Computed properties of Ti4MoWNi2Si8 (Cm)

Ti4MoWNi2Si8 was modelled from Ti2MoNiSi4 (Pm; itself made from TiSi by substitution) by replacing 50% of the Mo by W in an ordered pattern.

How was it computed?
PBEsol: plane-wave DFT (VASP), gave the structure
PET-OMat-S: machine-learned potential, relaxed for itself

Computing times, on virtual CPUs of a shared server
Method | k-points | One run
PBEsol (VASP) | 6×6×6 | 3.1 min on 6 CPUs
PET-OMat-S | n/a | under 1 s on 1 CPU
One run is the wall time to compute the 16-atom cell from scratch, at fixed geometry with those k-points, plus any analysis of its bands, orbitals and charges, which differs between methods.

The density of states is a broadened average over interpolated bands, and can be 20% or more from the value at the Fermi level itself. The properties listed below are for a state with no moment on Ni.

What does the calculation predict?
Property | Method and value
Formation energy (eV/atom) | PBEsol gives −0.520, PET-OMat-S gives −0.434
Volume per atom (Å³) | PBEsol gives 13.90, PET-OMat-S gives 14.31
Bulk modulus (GPa) | PET-OMat-S gives 157
Density of states within 0.4 eV of E_F (states/eV per atom) | PBEsol gives 0.44

It has no band gap in PBEsol.

What is known of its stability?
At 0 K, PET-OMat-S finds no imaginary vibration in a supercell of 64 atoms.

Where are the atoms?
data_Ti4MoWNi2Si8
_symmetry_space_group_name_H-M 'Cm'
_symmetry_Int_Tables_number 8
_cell_length_a 9.536
_cell_length_b 7.098
_cell_length_c 7.561
_cell_angle_alpha 90
_cell_angle_beta 119.64
_cell_angle_gamma 90
loop_
_atom_site_label
_atom_site_fract_x
_atom_site_fract_y
_atom_site_fract_z
Si1 0.6357 0 0.5022
Si2 0.1357 0 0.5018
Si3 0.4212 0.2491 0.4713
Si4 0.0652 0.2505 0.9838
Si5 0.4258 0 0.0462
Si6 0.9257 0 0.0462
Ti1 0.2284 0.2493 0.8072
Ti2 0.7536 0 0.2119
Ti3 0.253 0 0.211
Ni1 0.0262 0.2499 0.2622
W1 0.9446 0 0.7157
Mo1 0.4438 0 0.7158